Computed properties of Li2Cu2O3 (I41/amd)

This crystal was built from Ag2Cu2O3 (I41/amd) by replacing Ag by Li.

Method
VASP relaxed the cell in r2SCAN, with PBE PAW potentials (Li_sv, O, Cu), a 520 eV cutoff, Gaussian smearing of 0.1 eV. A copy was also relaxed with PBEsol (Quantum ESPRESSO) and the machine-learned potential MACE-MPA-0.

Computing times, on virtual CPUs of a shared Intel Xeon server
Method | k-points | One run
r2SCAN (VASP) | 7×7×7 | not given
PBEsol (Quantum ESPRESSO) | 7×7×7 | 5.2 min on 8 CPUs
HSE06 (VASP) | 4×4×4 | not given
MACE-MPA-0 | n/a | under 1 s on 1 CPU
PBEsol+DMFT (w2dynamics) | 6×6×6 | not given
One run is the wall time to compute the 14-atom cell from scratch, at fixed geometry with those k-points, plus any analysis of its bands, orbitals and charges, which differs between methods. DMFT's k-points and times are for primitive cells, which can have fewer atoms, and one run covers its bands and all the iterations of its loop.

A machine-learned potential finds that this structure, once disturbed, distorts and gains at least 79 meV per atom. In a related crystal, the density of states within 0.4 eV of E_F still moved on a denser k-mesh. The density of states is a broadened average over interpolated bands, and can be 20% or more from the value at the Fermi level itself.

Structure
The crystal is tetragonal, I41/amd (No. 141, origin choice 1), with a = 5.783 Å, c = 9.821 Å. Its sites are O 4a (0, 0, 0), 8e (0, 0, 0.260); Cu 8c (0, 1/4, 0.125); Li 8d (1/4, 0, 0.375).

Properties
Formation energy (eV/atom): r2SCAN gives −1.122, PBEsol gives −1.008, MACE-MPA-0 gives −1.063
Volume per atom (Å³): r2SCAN gives 11.73, PBEsol gives 11.65, MACE-MPA-0 gives 12.44
Density of states within 0.4 eV of E_F (states/eV per atom): r2SCAN gives 0.44, PBEsol gives 0.44

It has no band gap in r2SCAN, and the states at the Fermi level are mainly Cu d and O p. Dynamical mean-field theory (PBEsol+DMFT in w2dynamics; U = 9.4 eV and J = 0.98 eV on Cu d; a static U of 8 eV on O p) describes the paramagnet at 600 K. Such results depend on U and J, and a gap is typically 0.6 eV off. The paramagnet is an insulator, whose states are 48% Cu d just below the gap and 76% just above. It has a gap of about 2.6 eV and unscreened d moments of up to 0.8 μB.

Stability
At 0 K, MACE-MPA-0 finds almost no stiffness against one strain.